Relaxed structures: SnGeSi10

In SnGeSi10, every Si atom was replaced by C or Pb. Each began in the structure of SnGeSi10, and the atoms and the lattice relaxed within its symmetry.

SnGeSi10 (P3m1), relaxed in PBEsol (VASP):
{"group": "P3m1", "cell": {"a": 3.916, "c": 19.227}, "sites": [["Ge", "1a", 0, 0, 0.0903], ["Si", "1a", 0, 0, 0.4539], ["Si", "1a", 0, 0, 0.5763], ["Si", "1a", 0, 0, 0.9653], ["Si", "1b", "1/3", "2/3", 0.1318], ["Si", "1b", "1/3", "2/3", 0.2539], ["Si", "1b", "1/3", "2/3", 0.6152], ["Si", "1b", "1/3", "2/3", 0.7367], ["Si", "1c", "2/3", "1/3", 0.2927], ["Si", "1c", "2/3", "1/3", 0.4151], ["Si", "1c", "2/3", "1/3", 0.9266], ["Sn", "1c", "2/3", "1/3", 0.7922]]}

SnGeSi10 (P3m1), relaxed in MS0 (VASP):
{"group": "P3m1", "cell": {"a": 3.92, "c": 19.282}, "sites": [["Ge", "1a", 0, 0, 0.0889], ["Si", "1a", 0, 0, 0.4548], ["Si", "1a", 0, 0, 0.5772], ["Si", "1a", 0, 0, 0.9648], ["Si", "1b", "1/3", "2/3", 0.1309], ["Si", "1b", "1/3", "2/3", 0.253], ["Si", "1b", "1/3", "2/3", 0.6166], ["Si", "1b", "1/3", "2/3", 0.7378], ["Si", "1c", "2/3", "1/3", 0.2927], ["Si", "1c", "2/3", "1/3", 0.4151], ["Si", "1c", "2/3", "1/3", 0.9264], ["Sn", "1c", "2/3", "1/3", 0.792]]}

SnGeC10 (P3m1), unstable to distortion according to a learned potential, relaxed in PBEsol (VASP):
{"group": "P3m1", "cell": {"a": 2.635, "c": 17.956}, "sites": [["C", "1a", 0, 0, 0.4501], ["C", "1a", 0, 0, 0.5356], ["C", "1a", 0, 0, 0.9303], ["C", "1b", "1/3", "2/3", 0.2247], ["C", "1b", "1/3", "2/3", 0.3067], ["C", "1b", "1/3", "2/3", 0.5654], ["C", "1b", "1/3", "2/3", 0.6477], ["C", "1c", "2/3", "1/3", 0.3363], ["C", "1c", "2/3", "1/3", 0.4217], ["C", "1c", "2/3", "1/3", 0.9298], ["Ge", "1a", 0, 0, 0.1513], ["Sn", "1c", "2/3", "1/3", 0.7504]]}

SnGeC10 (P3m1), unstable to distortion according to a learned potential, relaxed in MS0 (VASP):
{"group": "P3m1", "cell": {"a": 2.631, "c": 18.229}, "sites": [["C", "1a", 0, 0, 0.4491], ["C", "1a", 0, 0, 0.5333], ["C", "1a", 0, 0, 0.9342], ["C", "1b", "1/3", "2/3", 0.2271], ["C", "1b", "1/3", "2/3", 0.308], ["C", "1b", "1/3", "2/3", 0.5624], ["C", "1b", "1/3", "2/3", 0.6435], ["C", "1c", "2/3", "1/3", 0.337], ["C", "1c", "2/3", "1/3", 0.4211], ["C", "1c", "2/3", "1/3", 0.9339], ["Ge", "1a", 0, 0, 0.1562], ["Sn", "1c", "2/3", "1/3", 0.7441]]}

SnGePb10 (P3m1), unstable to distortion according to a learned potential, relaxed in PBEsol (VASP):
{"group": "P3m1", "cell": {"a": 4.795, "c": 23.522}, "sites": [["Ge", "1a", 0, 0, 0.0829], ["Pb", "1a", 0, 0, 0.4584], ["Pb", "1a", 0, 0, 0.5849], ["Pb", "1a", 0, 0, 0.9668], ["Pb", "1b", "1/3", "2/3", 0.1135], ["Pb", "1b", "1/3", "2/3", 0.2413], ["Pb", "1b", "1/3", "2/3", 0.6296], ["Pb", "1b", "1/3", "2/3", 0.7567], ["Pb", "1c", "2/3", "1/3", 0.2863], ["Pb", "1c", "2/3", "1/3", 0.4127], ["Pb", "1c", "2/3", "1/3", 0.9201], ["Sn", "1c", "2/3", "1/3", 0.7967]]}

SnGePb10 (P3m1), unstable to distortion according to a learned potential, relaxed in MS0 (VASP):
{"group": "P3m1", "cell": {"a": 4.787, "c": 23.459}, "sites": [["Ge", "1a", 0, 0, 0.0805], ["Pb", "1a", 0, 0, 0.4593], ["Pb", "1a", 0, 0, 0.5859], ["Pb", "1a", 0, 0, 0.9646], ["Pb", "1b", "1/3", "2/3", 0.1134], ["Pb", "1b", "1/3", "2/3", 0.2417], ["Pb", "1b", "1/3", "2/3", 0.6302], ["Pb", "1b", "1/3", "2/3", 0.7572], ["Pb", "1c", "2/3", "1/3", 0.287], ["Pb", "1c", "2/3", "1/3", 0.4138], ["Pb", "1c", "2/3", "1/3", 0.9198], ["Sn", "1c", "2/3", "1/3", 0.7967]]}
